Relaxed structures: Ta2W3Ge2Si8

Biaxial strain was applied to Ta2W3Ge2Si8 in the (001) plane. Positive strain is tensile. Indices refer to the conventional cell of the ordered crystal (Fmm2). The atoms and the rest of the lattice relaxed, so that the only stress is the imposed one.

Ta2W3Ge2Si8 (Fmm2), +1% biaxial strain in the (001) plane, relaxed in r2SCAN:
{"group": "Fmm2", "cell": {"a": 4.655, "b": 23.266, "c": 7.965}, "sites": [["Ge", "8c", 0, 0.2003, 0.3336], ["Si", "4a", 0, 0, 0.3355], ["Si", "4a", 0, 0, 0.6664], ["Si", "8c", 0, 0.0984, 0.1645], ["Si", "8c", 0, 0.0998, 0.8352], ["Si", "8c", 0, 0.1994, 0.6636], ["Ta", "8c", 0, 0.0992, 0.5011], ["W", "4a", 0, 0, 0.0001], ["W", "8c", 0, 0.1995, 0.001]]}

Ta2W3Ge2Si8 (Fmm2), +1% biaxial strain in the (001) plane, relaxed in PBEsol:
{"group": "Fmm2", "cell": {"a": 4.638, "b": 23.18, "c": 7.97}, "sites": [["Ge", "8c", 0, 0.2003, 0.6667], ["Si", "4a", 0, 0, 0.3333], ["Si", "4a", 0, 0, 0.6649], ["Si", "8c", 0, 0.0985, 0.8352], ["Si", "8c", 0, 0.0998, 0.1651], ["Si", "8c", 0, 0.1994, 0.3361], ["Ta", "8c", 0, 0.0992, 0.4989], ["W", "4a", 0, 0, 0.9999], ["W", "8c", 0, 0.1996, 0.999]]}

Ta2W3Ge2Si8 (Fmm2), +2% biaxial strain in the (001) plane, relaxed in r2SCAN:
{"group": "Fmm2", "cell": {"a": 4.701, "b": 23.497, "c": 7.938}, "sites": [["Ge", "8c", 0, 0.2004, 0.3339], ["Si", "4a", 0, 0, 0.3358], ["Si", "4a", 0, 0, 0.6661], ["Si", "8c", 0, 0.0983, 0.1639], ["Si", "8c", 0, 0.0998, 0.8358], ["Si", "8c", 0, 0.1994, 0.6636], ["Ta", "8c", 0, 0.0992, 0.501], ["W", "4a", 0, 0, 0.0001], ["W", "8c", 0, 0.1995, 0.0008]]}

Ta2W3Ge2Si8 (Fmm2), +2% biaxial strain in the (001) plane, relaxed in PBEsol:
{"group": "Fmm2", "cell": {"a": 4.684, "b": 23.409, "c": 7.941}, "sites": [["Ge", "8c", 0, 0.2003, 0.3336], ["Si", "4a", 0, 0, 0.3354], ["Si", "4a", 0, 0, 0.6663], ["Si", "8c", 0, 0.0984, 0.1643], ["Si", "8c", 0, 0.0998, 0.8354], ["Si", "8c", 0, 0.1994, 0.6639], ["Ta", "8c", 0, 0.0992, 0.501], ["W", "4a", 0, 0, 0.0001], ["W", "8c", 0, 0.1995, 0.0008]]}

Ta2W3Ge2Si8 (Fmm2), +3% biaxial strain in the (001) plane, relaxed in r2SCAN:
{"group": "Fmm2", "cell": {"a": 4.747, "b": 23.727, "c": 7.914}, "sites": [["Ge", "8c", 0, 0.2004, 0.3342], ["Si", "4a", 0, 0, 0.3361], ["Si", "4a", 0, 0, 0.6657], ["Si", "8c", 0, 0.0983, 0.1634], ["Si", "8c", 0, 0.0998, 0.8363], ["Si", "8c", 0, 0.1994, 0.6636], ["Ta", "8c", 0, 0.0992, 0.501], ["W", "4a", 0, 0, 0.0001], ["W", "8c", 0, 0.1994, 0.0006]]}

Ta2W3Ge2Si8 (Fmm2), +3% biaxial strain in the (001) plane, relaxed in PBEsol:
{"group": "Fmm2", "cell": {"a": 4.73, "b": 23.639, "c": 7.915}, "sites": [["Ge", "8c", 0, 0.2004, 0.3339], ["Si", "4a", 0, 0, 0.3357], ["Si", "4a", 0, 0, 0.666], ["Si", "8c", 0, 0.0984, 0.1638], ["Si", "8c", 0, 0.0998, 0.8359], ["Si", "8c", 0, 0.1994, 0.6639], ["Ta", "8c", 0, 0.0992, 0.501], ["W", "4a", 0, 0, 0.0001], ["W", "8c", 0, 0.1995, 0.0006]]}

Ta2W3Ge2Si8 (Fmm2), +3% biaxial strain in the (001) plane, other dimensions held, relaxed in r2SCAN:
{"group": "Fmm2", "cell": {"a": 4.747, "b": 23.727, "c": 7.995}, "sites": [["Ge", "8c", 0, 0.2004, 0.3342], ["Si", "4a", 0, 0, 0.3364], ["Si", "4a", 0, 0, 0.6656], ["Si", "8c", 0, 0.0983, 0.1634], ["Si", "8c", 0, 0.0998, 0.8364], ["Si", "8c", 0, 0.1994, 0.6631], ["Ta", "8c", 0, 0.0991, 0.5011], ["W", "4a", 0, 0, 0.0002], ["W", "8c", 0, 0.1995, 0.0008]]}

Ta2W3Ge2Si8 (Fmm2), +3% biaxial strain in the (001) plane, other dimensions held, relaxed in PBEsol:
{"group": "Fmm2", "cell": {"a": 4.73, "b": 23.639, "c": 8.001}, "sites": [["Ge", "8c", 0, 0.2004, 0.3339], ["Si", "4a", 0, 0, 0.336], ["Si", "4a", 0, 0, 0.6659], ["Si", "8c", 0, 0.0984, 0.1638], ["Si", "8c", 0, 0.0998, 0.836], ["Si", "8c", 0, 0.1994, 0.6634], ["Ta", "8c", 0, 0.0992, 0.5011], ["W", "4a", 0, 0, 0.0002], ["W", "8c", 0, 0.1995, 0.0008]]}
